Relaxed structures: V

In pure V, a fraction x of the V atoms was replaced by Cr. Every composition used one cell of 4 atoms, and the atoms and the lattice relaxed.

V3Cr (Fm-3m), relaxed in PBEsol (VASP):
{"group": "Fm-3m", "cell": {"a": 5.833}, "sites": [["Cr", "4a", 0, 0, 0], ["V", "4b", 0, 0, 0.5], ["V", "8c", 0.25, 0.25, 0.25]]}

V3Cr (Fm-3m), relaxed in BLYP (Quantum ESPRESSO):
{"group": "Fm-3m", "cell": {"a": 5.964}, "sites": [["Cr", "4a", 0, 0, 0], ["V", "4b", 0, 0, 0.5], ["V", "8c", 0.25, 0.25, 0.25]]}

VCr (Pm-3m), relaxed in PBEsol (VASP):
{"group": "Pm-3m", "cell": {"a": 2.877}, "sites": [["Cr", "1a", 0, 0, 0], ["V", "1b", 0.5, 0.5, 0.5]]}

VCr (Pm-3m), relaxed in BLYP (Quantum ESPRESSO):
{"group": "Pm-3m", "cell": {"a": 2.942}, "sites": [["Cr", "1a", 0, 0, 0], ["V", "1b", 0.5, 0.5, 0.5]]}

VCr3 (Fm-3m), relaxed in PBEsol (VASP):
{"group": "Fm-3m", "cell": {"a": 5.686}, "sites": [["Cr", "4b", 0, 0, 0.5], ["Cr", "8c", 0.25, 0.25, 0.25], ["V", "4a", 0, 0, 0]]}

VCr3 (Fm-3m), relaxed in BLYP (Quantum ESPRESSO):
{"group": "Fm-3m", "cell": {"a": 5.817}, "sites": [["Cr", "4b", 0, 0, 0.5], ["Cr", "8c", 0.25, 0.25, 0.25], ["V", "4a", 0, 0, 0]]}
